Relaxed structures: MgV2O4

In MgV2O4, one V atom in 8 was replaced by Nb or Sb. All runs used one cell of 28 atoms, in which the atoms and the lattice relaxed.

Nb substituting for V in MgV2O4 (I41/amd), 1 in 8, spin-polarized, relaxed in r2SCAN:
{"group": "P2/m", "cell": {"a": 5.95, "b": 5.927, "c": 8.559, "beta": 90.18}, "sites": [["Mg", "2m", 0.2574, 0, 0.6222], ["Mg", "2n", 0.2508, 0.5, 0.8691], ["Nb", "1a", 0, 0, 0], ["O", "2m", 0.011, 0, 0.2374], ["O", "2m", 0.4747, 0, 0.2424], ["O", "2n", 0.0145, 0.5, 0.2654], ["O", "2n", 0.4852, 0.5, 0.2599], ["O", "4o", 0.2435, 0.2375, 0.0073], ["O", "4o", 0.2528, 0.2702, 0.4907], ["V", "1d", 0.5, 0, 0], ["V", "1f", 0, 0.5, 0.5], ["V", "1h", 0.5, 0.5, 0.5], ["V", "4o", 0.2529, 0.2578, 0.2519]]}

Nb substituting for V in MgV2O4 (I41/amd), 1 in 8, spin-polarized, relaxed in PBEsol:
{"group": "P2/m", "cell": {"a": 5.879, "b": 5.912, "c": 8.463, "beta": 90.43}, "sites": [["Mg", "2m", 0.2441, 0, 0.8777], ["Mg", "2n", 0.2466, 0.5, 0.6279], ["Nb", "1g", 0.5, 0, 0.5], ["O", "2m", 0.0275, 0, 0.2581], ["O", "2m", 0.484, 0, 0.2568], ["O", "2n", 0.0145, 0.5, 0.238], ["O", "2n", 0.4856, 0.5, 0.239], ["O", "4o", 0.2493, 0.2394, 0.4903], ["O", "4o", 0.2498, 0.2699, 0.009], ["V", "1b", 0, 0.5, 0], ["V", "1c", 0, 0, 0.5], ["V", "1e", 0.5, 0.5, 0], ["V", "4o", 0.2491, 0.2599, 0.2472]]}

Sb substituting for V in MgV2O4 (I41/amd), 1 in 8, spin-polarized, relaxed in PBEsol (doubtful):
{"group": "P2/m", "cell": {"a": 6.02, "b": 5.858, "c": 8.516, "beta": 92.22}, "sites": [["Mg", "2m", 0.2499, 0, 0.8739], ["Mg", "2n", 0.2446, 0.5, 0.6248], ["O", "2m", 0.044, 0, 0.2419], ["O", "2m", 0.4841, 0, 0.2569], ["O", "2n", 0.0197, 0.5, 0.2407], ["O", "2n", 0.4957, 0.5, 0.2353], ["O", "4o", 0.252, 0.2722, 0.004], ["O", "4o", 0.2683, 0.2456, 0.4773], ["Sb", "1c", 0, 0, 0.5], ["V", "1b", 0, 0.5, 0], ["V", "1e", 0.5, 0.5, 0], ["V", "1g", 0.5, 0, 0.5], ["V", "4o", 0.262, 0.2652, 0.2386]]}
